Tetragonal MgZnSn2As4 from first principles

The starting structure is a calculated one from the Open Quantum Materials Database.

The geometry is from r2SCAN (our DFT code, 500 eV cutoff) under symmetry constraints. Single-point runs followed with G0W0@r2SCAN (VASP). Values from PBEsol (our DFT code) follow a separate relaxation.

Computing times, on virtual CPUs of a shared AMD EPYC server
Method | k-points | One run
r2SCAN (our DFT code) | 6×6×6 | 2 min on 1 CPU
PBEsol (our DFT code) | 6×6×6 | 68 s on 1 CPU
r2SCAN+SOC (our DFT code) | 6×6×6 | 2.4 min on 2 CPUs
HISS (our DFT code) | 3×3×3 | 1.7 min on 1 CPU
HSE06 (VASP) | 3×3×3 | not given
G0W0@r2SCAN (VASP) | 3×3×3 | not given
evGW0@r2SCAN (VASP) | 3×3×3 | not given
One run is the wall time to compute the 8-atom cell from scratch, at fixed geometry with those k-points, plus any analysis of its bands, orbitals and charges, which differs between methods. Semilocal runs correct the energies, forces and stresses of HISS (our DFT code) and HSE06 (VASP) for a coarse k-mesh, and a single run's time leaves them out.

The G0W0@r2SCAN gap is rough, as its basis and k-mesh aren't fully converged.

Band gap (eV): r2SCAN gives 0.60, G0W0@r2SCAN gives 0.97, PBEsol gives 0.14
Formation energy (eV/atom): r2SCAN gives −0.335, PBEsol gives −0.203
Volume per atom (Å³): r2SCAN gives 26.46, PBEsol gives 26.24
Bulk modulus (GPa): PBEsol gives 56
Harmonic-mean electron mass (m_e): r2SCAN gives 0.051
Harmonic-mean hole mass (m_e): r2SCAN gives 0.13

In r2SCAN the gap is direct; the valence edge is mainly As p. The self-consistent evGW0@r2SCAN in the program VASP gives a band gap of 1.04 eV. VdW-DF2 in the program VASP disagrees on the volume per atom, giving 29.71 Å³. The hybrid HISS in our DFT code disagrees on the band gap, giving 1.35 eV.

At 0 K, r2SCAN finds no imaginary vibration at the zone centre.

data_MgZnSn2As4
_symmetry_space_group_name_H-M 'I-4'
_symmetry_Int_Tables_number 82
_cell_length_a 5.965
_cell_length_b 5.965
_cell_length_c 11.897
_cell_angle_alpha 90
_cell_angle_beta 90
_cell_angle_gamma 90
loop_
_atom_site_label
_atom_site_fract_x
_atom_site_fract_y
_atom_site_fract_z
Mg1 0 0 0
Zn1 0.5 0 0.25
As1 0.2619 0.2408 0.3712
Sn1 0 0 0.5
Sn2 0 0.5 0.25

Mg has 4 As at 2.60 Å; Zn has 4 As at 2.48 Å; Sn has 4 As at 2.62 to 2.63 Å.